Relaxed structures: Zn2SnSiN4

In Zn2SnSiN4, every Sn atom was replaced by Ge or Pb. Each began in the structure of Zn2SnSiN4, and the atoms and the lattice relaxed within its symmetry.

Zn2SnSiN4 (Pm), relaxed in PBEsol (Quantum ESPRESSO):
{"group": "Pm", "cell": {"a": 5.256, "b": 3.199, "c": 5.728, "beta": 90.83}, "sites": [["N", "1a", 0.1104, 0, 0.7025], ["N", "1a", 0.6663, 0, 0.9925], ["N", "1b", 0.1036, 0.5, 0.128], ["N", "1b", 0.6122, 0.5, 0.5034], ["Si", "1a", 0.0041, 0, 0.9795], ["Sn", "1b", 0.5082, 0.5, 0.1703], ["Zn", "1a", 0.483, 0, 0.6606], ["Zn", "1b", 0.9851, 0.5, 0.5298]]}

Zn2SnSiN4 (Pm), relaxed in SG4 (VASP):
{"group": "Pm", "cell": {"a": 5.252, "b": 3.193, "c": 5.72, "beta": 90.92}, "sites": [["N", "1a", 0.1106, 0, 0.7037], ["N", "1a", 0.6667, 0, 0.9925], ["N", "1b", 0.1027, 0.5, 0.1292], ["N", "1b", 0.6124, 0.5, 0.5026], ["Si", "1a", 0.0038, 0, 0.9801], ["Sn", "1b", 0.5078, 0.5, 0.1696], ["Zn", "1a", 0.483, 0, 0.6604], ["Zn", "1b", 0.9858, 0.5, 0.5287]]}

Zn2GeSiN4 (Pm), relaxed in PBEsol (Quantum ESPRESSO):
{"group": "Pm", "cell": {"a": 5.065, "b": 3.094, "c": 5.611, "beta": 90.51}, "sites": [["Ge", "1b", 0.5091, 0.5, 0.1738], ["N", "1a", 0.1018, 0, 0.7036], ["N", "1a", 0.6516, 0, 0.0149], ["N", "1b", 0.1266, 0.5, 0.1358], ["N", "1b", 0.6035, 0.5, 0.4778], ["Si", "1a", 0.0072, 0, 0.9876], ["Zn", "1a", 0.4847, 0, 0.6599], ["Zn", "1b", 0.9883, 0.5, 0.5133]]}

Zn2GeSiN4 (Pm), relaxed in SG4 (VASP):
{"group": "Pm", "cell": {"a": 5.052, "b": 3.085, "c": 5.615, "beta": 90.54}, "sites": [["Ge", "1b", 0.5091, 0.5, 0.1736], ["N", "1a", 0.1014, 0, 0.7046], ["N", "1a", 0.6515, 0, 0.0153], ["N", "1b", 0.1265, 0.5, 0.1358], ["N", "1b", 0.6031, 0.5, 0.4767], ["Si", "1a", 0.0071, 0, 0.9878], ["Zn", "1a", 0.4852, 0, 0.6604], ["Zn", "1b", 0.989, 0.5, 0.5124]]}

Zn2PbSiN4 (Pm), relaxed in PBEsol (Quantum ESPRESSO):
{"group": "Pm", "cell": {"a": 5.364, "b": 3.223, "c": 5.804, "beta": 90.66}, "sites": [["N", "1a", 0.1149, 0, 0.7009], ["N", "1a", 0.6728, 0, 0.9764], ["N", "1b", 0.0885, 0.5, 0.1239], ["N", "1b", 0.6188, 0.5, 0.5175], ["Pb", "1b", 0.5071, 0.5, 0.174], ["Si", "1a", 0.0026, 0, 0.9746], ["Zn", "1a", 0.4824, 0, 0.6654], ["Zn", "1b", 0.9858, 0.5, 0.534]]}

Zn2PbSiN4 (Pm), relaxed in SG4 (VASP):
{"group": "Pm", "cell": {"a": 5.366, "b": 3.218, "c": 5.793, "beta": 90.72}, "sites": [["N", "1a", 0.1152, 0, 0.7018], ["N", "1a", 0.6737, 0, 0.976], ["N", "1b", 0.0873, 0.5, 0.1251], ["N", "1b", 0.6193, 0.5, 0.5174], ["Pb", "1b", 0.5066, 0.5, 0.1733], ["Si", "1a", 0.0023, 0, 0.9751], ["Zn", "1a", 0.4819, 0, 0.6652], ["Zn", "1b", 0.9865, 0.5, 0.5327]]}

Zn2GeSiN4 (Pm), held on the lattice of Zn2SnSiN4, relaxed in r2SCAN (VASP):
{"group": "Pm", "cell": {"a": 5.247, "b": 3.201, "c": 5.786, "beta": 90.9}, "sites": [["Ge", "1b", 0.518, 0.5, 0.1697], ["N", "1a", 0.0976, 0, 0.7079], ["N", "1a", 0.6661, 0, 0.0233], ["N", "1b", 0.1405, 0.5, 0.1234], ["N", "1b", 0.5968, 0.5, 0.4737], ["Si", "1a", 0.0151, 0, 0.9892], ["Zn", "1a", 0.4691, 0, 0.6417], ["Zn", "1b", 0.9696, 0.5, 0.5378]]}

Zn2GeSiN4 (Pm), held on the lattice of Zn2SnSiN4, relaxed in PBEsol (Quantum ESPRESSO):
{"group": "Pm", "cell": {"a": 5.256, "b": 3.198, "c": 5.728, "beta": 90.83}, "sites": [["Ge", "1b", 0.5155, 0.5, 0.1708], ["N", "1a", 0.0999, 0, 0.7047], ["N", "1a", 0.6617, 0, 0.0193], ["N", "1b", 0.1361, 0.5, 0.1283], ["N", "1b", 0.5996, 0.5, 0.477], ["Si", "1a", 0.0127, 0, 0.9889], ["Zn", "1a", 0.4732, 0, 0.6468], ["Zn", "1b", 0.9741, 0.5, 0.5309]]}

Zn2GeSiN4 (Pm), held on the lattice of Zn2SnSiN4, relaxed in SG4 (VASP):
{"group": "Pm", "cell": {"a": 5.252, "b": 3.193, "c": 5.721, "beta": 90.92}, "sites": [["Ge", "1b", 0.5152, 0.5, 0.1706], ["N", "1a", 0.0999, 0, 0.7054], ["N", "1a", 0.6615, 0, 0.0193], ["N", "1b", 0.1355, 0.5, 0.1291], ["N", "1b", 0.5995, 0.5, 0.4762], ["Si", "1a", 0.0122, 0, 0.9891], ["Zn", "1a", 0.4738, 0, 0.6479], ["Zn", "1b", 0.9752, 0.5, 0.5291]]}
